Crystal record: Cr4Cu3O8 (P-1)

The starting structure is that of Cu6InO8 (R-3m), with In replaced by Cr, and the Cu on one of its sites replaced by Cr.

Method
VASP relaxed the atoms and the lattice in PBE+U, with PBE PAW potentials (O, Cr_pv, Cu), a 520 eV cutoff, Gaussian smearing of 0.05 eV, U = 3.7 eV on Cr d and 4×4×4 k-points along the computed cell's own vectors. r2SCAN was run once at that geometry, with no U, from the same starting spins. Its potential for Cr has the 3p shell in the core. The spins are collinear and spin–orbit coupling is left out, so no moment has an orbital part. An atom's moment is the part within a sphere round it, so the atoms' moments needn't add up to the cell's. In a test, such moments on V to Ni lay typically 0.2 to 0.4 μB from measured ordered moments. In a test, a search of spin orders like the one below ended with antiparallel spins for three in four known antiferromagnets, and with parallel ones for seven in eight ferromagnets.

Computing times, on virtual CPUs of a shared server
Method | k-points | Work | Runs | Total CPU time
PBE+U (VASP) | 4×4×4 | 1 cell of 15 atoms, relaxed | 21 | 6.8 h
r2SCAN (VASP) | 4×4×4 | 1 cell of 15 atoms, fixed geometry | 1 | 4.3 h
A total includes any relaxation, mostly from another method's geometry, and further runs for band edges, spin states, other properties or references, whose cells and meshes can differ.

The relaxed crystal lies within 0.1 Å of the higher symmetry C2/m. In a test of crystals so near a higher symmetry, about one in twenty had stopped over 1 meV per atom short of its minimum. In a metal, r2SCAN tends to overstate moments. The PBE+U formation energy is against the pure elements, each relaxed by the same method but with no U on Cr. It includes the fitted corrections of Wang et al. (2021) that the Materials Project uses: −0.687 eV for each O and −1.999 eV for each Cr. In a test on known compounds, such values lay typically 0.05 eV per atom from measured enthalpies, and over 0.18 in one case of ten. It doesn't show whether the crystal is stable against other compounds.

Structure
The crystal is triclinic (P-1). Its 15-atom cell in fractional coordinates:
a, b, c = 6.36, 6.75, 6.375 Å; α, β, γ = 62.52°, 60.37°, 63.16°
O 0.8662 0.8389 0.4014
O 0.8401 0.4589 0.8399
O 0.8764 0.848 0.8803
O 0.1574 0.5373 0.1608
O 0.3973 0.8451 0.8679
O 0.6002 0.1511 0.1328
O 0.1314 0.1573 0.5993
O 0.1211 0.1482 0.1204
Cr 0.4988 0.9981 0.0003
Cr 0.9988 0.4981 0.0003
Cr 0.9988 0.9981 0.5003
Cr 0.9988 0.9981 0.0003
Cu 0.4988 0.9981 0.5003
Cu 0.4988 0.4981 0.0003
Cu 0.9988 0.4981 0.5003

Spin moments in μB, in the same order of atoms:
PBE+U: −0.06 −0.13 −0.04 −0.13 −0.17 −0.17 −0.06 −0.04 3.59 3.46 −3.60 3.01 −0.36 −0.31 −0.10
r2SCAN: −0.02 −0.12 −0.03 −0.12 −0.20 −0.20 −0.02 −0.03 3.51 3.27 −3.50 2.94 −0.52 −0.50 0.26

Results
Net spin moment of the 15-atom cell: PBE+U gives 5.19 μB, r2SCAN gives 5.01 μB
Formation energy: PBE+U gives −1.508 eV/atom
Volume: PBE+U gives 13.47 Å³ per atom

In PBE+U the state given has antiparallel spins that don't cancel, and no gap or one of under 0.1 eV. Its spins started with sizes of 4 μB on Cr. The crystal was first relaxed from a start with parallel spins, and two other patterns of signs were then tried at that geometry. The lower lay 9 meV per atom of Cr below the first state, so it was relaxed in its turn and was taken further. The first had parallel spins, with a net moment of 13.12 μB for this cell. So small a difference leaves the true order open. While the symmetry was kept, the lowest of these states had partly filled d levels and no gap. So it was relaxed again with no symmetry, which lets the d orbitals fill otherwise. That lowered it by 28 meV per atom, and gave the structure and values here. The orders weren't compared again. Any distortions of under 0.02 Å were then averaged out. The crystal started in the space group R-3m and ended in P-1. That change may belong to this one state at 0 K, and need not be seen in a sample.